Relaxed structures: TiN

A uniaxial stress strained TiN along [11-20]. Positive strain is tensile. The atoms and the rest of the lattice relaxed, so that the only stress is the imposed one.

TiN (P63/mmc), -2% uniaxial strain along [11-20], relaxed in PBEsol (VASP):
{"group": "Cmcm", "cell": {"a": 2.848, "b": 5.057, "c": 10.532}, "sites": [["N", "8f", 0, 0.331, 0.1216], ["Ti", "4a", 0, 0, 0], ["Ti", "4c", 0, 0.0002, 0.75]]}

TiN (P63/mmc), -1% uniaxial strain along [11-20], relaxed in PBEsol (VASP):
{"group": "Cmcm", "cell": {"a": 2.877, "b": 5.045, "c": 10.514}, "sites": [["N", "8f", 0, 0.3322, 0.1215], ["Ti", "4a", 0, 0, 0], ["Ti", "4c", 0, 0.0001, 0.75]]}

TiN (P63/mmc), +1% uniaxial strain along [11-20], relaxed in PBEsol (VASP):
{"group": "Cmcm", "cell": {"a": 2.935, "b": 5.022, "c": 10.483}, "sites": [["N", "8f", 0, 0.3343, 0.6213], ["Ti", "4a", 0, 0, 0], ["Ti", "4c", 0, 0.0002, 0.75]]}

TiN (P63/mmc), +2% uniaxial strain along [11-20], relaxed in PBEsol (VASP):
{"group": "Cmcm", "cell": {"a": 2.964, "b": 5.011, "c": 10.469}, "sites": [["N", "8f", 0, 0.3352, 0.6211], ["Ti", "4a", 0, 0, 0], ["Ti", "4c", 0, 0.0005, 0.75]]}

TiN (P63/mmc), +2% uniaxial strain along [11-20], other dimensions held, relaxed in PBEsol (VASP):
{"group": "Cmcm", "cell": {"a": 2.964, "b": 5.034, "c": 10.498}, "sites": [["N", "8f", 0, 0.3348, 0.6211], ["Ti", "4a", 0, 0, 0], ["Ti", "4c", 0, 0.0004, 0.75]]}
